Relaxed structures: Li4H8O4Br3Cl

The amount of Ni in Li4H8O4Br3Cl was varied, by putting it in place of one Li atom (site 3 of 3) in cells of 40 and 20 atoms. In each cell the atoms and the lattice relaxed.

Li4H8O4Br3Cl (Pm), relaxed in revTPSS (VASP):
{"group": "Pm", "cell": {"a": 5.59, "b": 7.831, "c": 5.645, "beta": 90.52}, "sites": [["Br", "1a", 0.7167, 0, 0.2341], ["Br", "1b", 0.286, 0.5, 0.7707], ["Br", "1b", 0.7636, 0.5, 0.2834], ["Cl", "1a", 0.2325, 0, 0.7168], ["H", "2c", 0.0875, 0.3055, 0.284], ["H", "2c", 0.2959, 0.3168, 0.109], ["H", "2c", 0.7206, 0.1855, 0.9073], ["H", "2c", 0.9069, 0.1815, 0.7081], ["Li", "1a", 0.2067, 0, 0.1555], ["Li", "1b", 0.8023, 0.5, 0.7926], ["Li", "2c", 0.4851, 0.2378, 0.5148], ["O", "2c", 0.2385, 0.2476, 0.2429], ["O", "2c", 0.7616, 0.2428, 0.7573]]}

Li4H8O4Br3Cl (Pm), relaxed in PBE+U (SIESTA):
{"group": "Pm", "cell": {"a": 5.634, "b": 7.879, "c": 5.673, "beta": 90.43}, "sites": [["Br", "1a", 0.7092, 0, 0.2254], ["Br", "1b", 0.2936, 0.5, 0.7803], ["Br", "1b", 0.7729, 0.5, 0.2911], ["Cl", "1a", 0.2222, 0, 0.7078], ["H", "2c", 0.0839, 0.3122, 0.2822], ["H", "2c", 0.2906, 0.3214, 0.1028], ["H", "2c", 0.7235, 0.1798, 0.9113], ["H", "2c", 0.911, 0.1756, 0.7111], ["Li", "1a", 0.2063, 0, 0.1568], ["Li", "1b", 0.8057, 0.5, 0.7936], ["Li", "2c", 0.4854, 0.2388, 0.5143], ["O", "2c", 0.2353, 0.2523, 0.2404], ["O", "2c", 0.7654, 0.2387, 0.7604]]}

Ni substituting for Li (site 3 of 3) in Li4H8O4Br3Cl (Pm), 12.5% Ni, spin-polarized, relaxed in PBEsol (VASP):
40
Lattice="0.0947 7.7558 0 7.9444 0.0948 0 -4.0196 -3.9253 -7.6893" pbc="T T T"
O 3.942 -1.972 -7.687
O 0.018 1.855 -7.66
H -3.25 -2.446 -7.151
H 3.142 -2.346 -7.223
H -0.732 1.404 -7.18
H 0.813 1.527 -7.151
Ni -0.008 -1.652 -5.767
Br -1.874 0.03 -5.767
Br 2.153 0.37 -5.767
Li 4.007 2.322 -5.767
Br -1.988 3.966 -5.767
Br 1.868 4.306 -5.767
H -0.732 1.404 -4.354
H 0.813 1.527 -4.383
H 4.789 5.405 -4.383
H 3.237 5.41 -4.311
O 0.018 1.855 -3.874
O 4.048 2.059 -3.763
Li -0.128 3.886 -3.815
O 4.037 5.783 -3.847
O -0.036 -1.826 -3.746
Li 3.894 0.043 -3.744
H 0.766 -1.446 -3.289
H -0.8 -1.344 -3.311
H 3.268 2.482 -3.304
H 4.825 2.459 -3.287
Br 1.956 3.685 -1.957
Cl 2.018 -0.239 -1.94
Br 5.881 -0.145 -1.888
Li 0.162 1.427 -1.935
Cl 6.038 3.687 -1.905
Li 4.181 5.353 -1.909
H 4.785 2.479 -0.556
H 0.9 6.289 -0.557
H 3.22 2.581 -0.534
H 7.287 6.408 -0.54
O 3.983 2.099 -0.099
Li 7.913 3.968 -0.101
O 0.123 5.89 -0.081
Li 3.797 0.055 -0.029

Ni substituting for Li (site 3 of 3) in Li4H8O4Br3Cl (Pm), 12.5% Ni, spin-polarized, relaxed in PBE+U (SIESTA):
40
Lattice="-0.0091 7.9206 0 8.0049 -0.0103 0 -3.9979 -3.9551 -7.8817" pbc="T T T"
O 3.979 -2.09 -7.864
O -0.022 1.874 -7.848
H 3.199 -2.511 -7.393
H -0.792 1.433 -7.376
H -3.255 -2.418 -7.319
H 0.754 1.534 -7.312
Ni 0.083 -1.552 -5.911
Br -2.035 0.185 -5.911
Br 2.046 0.249 -5.911
Li 4.056 2.365 -5.911
Br -1.966 4.236 -5.911
Br 1.897 4.22 -5.911
H 0.754 1.534 -4.511
H 4.741 5.492 -4.504
H -0.792 1.433 -4.447
H 3.19 5.409 -4.43
O -0.022 1.874 -3.975
O 3.97 5.831 -3.958
Li 3.892 -0.015 -3.856
O 4.023 2.07 -3.86
Li -0.113 3.972 -3.914
O 0.027 -1.854 -3.811
H -0.754 -1.406 -3.366
H 3.247 2.506 -3.396
H 4.804 2.453 -3.363
H 0.807 -1.458 -3.321
Cl 2.061 -0.277 -1.964
Br 5.931 -0.261 -1.959
Li 0.177 1.458 -1.979
Br 1.924 3.705 -1.982
Cl 6.059 3.678 -1.976
Li 4.175 5.413 -1.962
H 3.244 2.549 -0.575
H 4.805 2.497 -0.62
H 0.797 6.418 -0.578
H 7.245 6.461 -0.545
O 4.025 2.101 -0.13
Li 7.89 3.94 -0.084
O 0.016 6.036 -0.08
Li 3.894 0.007 -0.026

Ni substituting for Li (site 3 of 3) in Li4H8O4Br3Cl (Pm), 25% Ni, spin-polarized, relaxed in PBEsol (VASP):
20
Lattice="-3.9136 -3.8247 0 -3.9359 3.8472 0 0 0 -7.6977" pbc="T T T"
O -3.937 -2.002 -7.677
H -4.708 -2.429 -7.207
H -3.161 -2.343 -7.151
Br -5.866 0.202 -5.773
Br -2.008 0.164 -5.773
Ni -3.876 2.228 -5.773
H -3.161 -2.343 -4.396
H -4.708 -2.429 -4.34
O -3.937 -2.002 -3.869
Li -4.016 0.013 -3.837
O -3.907 2.044 -3.769
H -4.693 2.493 -3.339
H -3.127 2.455 -3.296
Li -3.771 -2.392 -1.924
Cl -5.848 -0.229 -1.924
Br -2.03 -0.211 -1.924
H -3.127 2.455 -0.552
H -4.693 2.493 -0.51
O -3.907 2.044 -0.08
Li -4.016 0.013 -0.012

Ni substituting for Li (site 3 of 3) in Li4H8O4Br3Cl (Pm), 25% Ni, spin-polarized, relaxed in revTPSS (VASP):
20
Lattice="-3.9341 -3.8807 0 -3.9674 3.9146 0 0 0 -7.8483" pbc="T T T"
H -4.722 -2.449 -7.395
H -3.193 -2.343 -7.318
Br -2.044 0.138 -5.886
Br -5.887 0.183 -5.886
Ni -3.916 2.275 -5.886
H -3.193 -2.343 -4.455
H -4.722 -2.449 -4.377
O -3.958 -2.024 -3.919
Li -4.049 0.016 -3.898
O -3.941 2.067 -3.84
H -4.715 2.517 -3.417
H -3.165 2.474 -3.382
Li -3.762 -2.427 -1.962
Cl -5.862 -0.174 -1.962
Br -2.057 -0.172 -1.962
H -4.715 2.517 -0.507
H -3.165 2.474 -0.542
O -3.941 2.067 -0.084
O -3.958 -2.024 -0.005
Li -4.049 0.016 -0.027

Ni substituting for Li (site 3 of 3) in Li4H8O4Br3Cl (Pm), 25% Ni, spin-polarized, relaxed in PBE+U (SIESTA):
20
Lattice="-3.9819 -3.9261 0 -3.9974 3.9418 0 0 0 -7.8934" pbc="T T T"
O -4.011 -2.07 -7.861
H -4.785 -2.5 -7.388
H -3.237 -2.417 -7.326
Br -5.958 0.246 -5.92
Br -2.058 0.197 -5.92
Ni -3.913 2.362 -5.92
H -4.785 -2.5 -4.452
H -3.237 -2.417 -4.514
O -4.011 -2.07 -3.979
Li -4.085 0.013 -3.929
O -3.967 2.092 -3.821
H -4.75 2.539 -3.378
H -3.188 2.495 -3.333
Li -3.824 -2.456 -1.973
Cl -5.924 -0.256 -1.973
Br -2.072 -0.241 -1.973
H -4.75 2.539 -0.568
H -3.188 2.495 -0.614
O -3.967 2.092 -0.126
Li -4.085 0.013 -0.018
